Relaxed structures: Nb2Mn

The outermost plane of Nb on both faces of a (0001) film of Nb2Mn was replaced by Ti, Zr or Ta. The film has 12 atoms in its cell. They relaxed, at the in-plane lattice that an earlier step gave it.

A (0001) film of Nb2Mn, about 11 Å thick ({111} on the underlying cubic axes), relaxed in PBE (GPAW):
12
Lattice="4.356 0 0 -2.178 3.7724 0 0 0 23.3496" pbc="T T F"
Nb 2.178 1.257 6.663
Mn 0 0 7.609
Nb 0 2.515 8.232
Nb 2.178 1.257 9.358
Mn 0 0 10.212
Nb 0 2.515 11.17
Nb 2.178 1.257 12.179
Mn 0 0 13.138
Nb 0 2.515 13.992
Nb 2.178 1.257 15.118
Mn 0 0 15.74
Nb 0 2.515 16.687

A (0001) film of Nb2Mn, about 11 Å thick ({111} on the underlying cubic axes), with Ti for the outermost Nb, spin-polarized, relaxed in PBE (GPAW):
12
Lattice="4.356 0 0 -2.178 3.7724 0 0 0 23.0425" pbc="T T F"
Ti 2.178 1.257 6.463
Mn 0 0 7.492
Nb 0 2.515 8.064
Nb 2.178 1.257 9.201
Mn 0 0 10.088
Nb 0 2.515 10.988
Nb 2.178 1.257 12.055
Mn 0 0 12.954
Nb 0 2.515 13.841
Nb 2.178 1.257 14.978
Mn 0 0 15.55
Ti 0 2.515 16.58

A (0001) film of Nb2Mn, about 11 Å thick ({111} on the underlying cubic axes), with Zr for the outermost Nb, relaxed in PBE (GPAW):
12
Lattice="4.356 0 0 -2.178 3.7724 0 0 0 23.0425" pbc="T T F"
Zr 2.178 1.257 6.23
Mn 0 0 7.447
Nb 0 2.515 8.046
Nb 2.178 1.257 9.186
Mn 0 0 10.092
Nb 0 2.515 10.977
Nb 2.178 1.257 12.065
Mn 0 0 12.95
Nb 0 2.515 13.857
Nb 2.178 1.257 14.996
Mn 0 0 15.596
Zr 0 2.515 16.812

A (0001) film of Nb2Mn, about 11 Å thick ({111} on the underlying cubic axes), with Ta for the outermost Nb, relaxed in PBE (GPAW):
12
Lattice="4.356 0 0 -2.178 3.7724 0 0 0 23.0425" pbc="T T F"
Ta 2.178 1.257 6.509
Mn 0 0 7.432
Nb 0 2.515 8.045
Nb 2.178 1.257 9.213
Mn 0 0 10.056
Nb 0 2.515 11.008
Nb 2.178 1.257 12.034
Mn 0 0 12.986
Nb 0 2.515 13.83
Nb 2.178 1.257 14.997
Mn 0 0 15.611
Ta 0 2.515 16.533
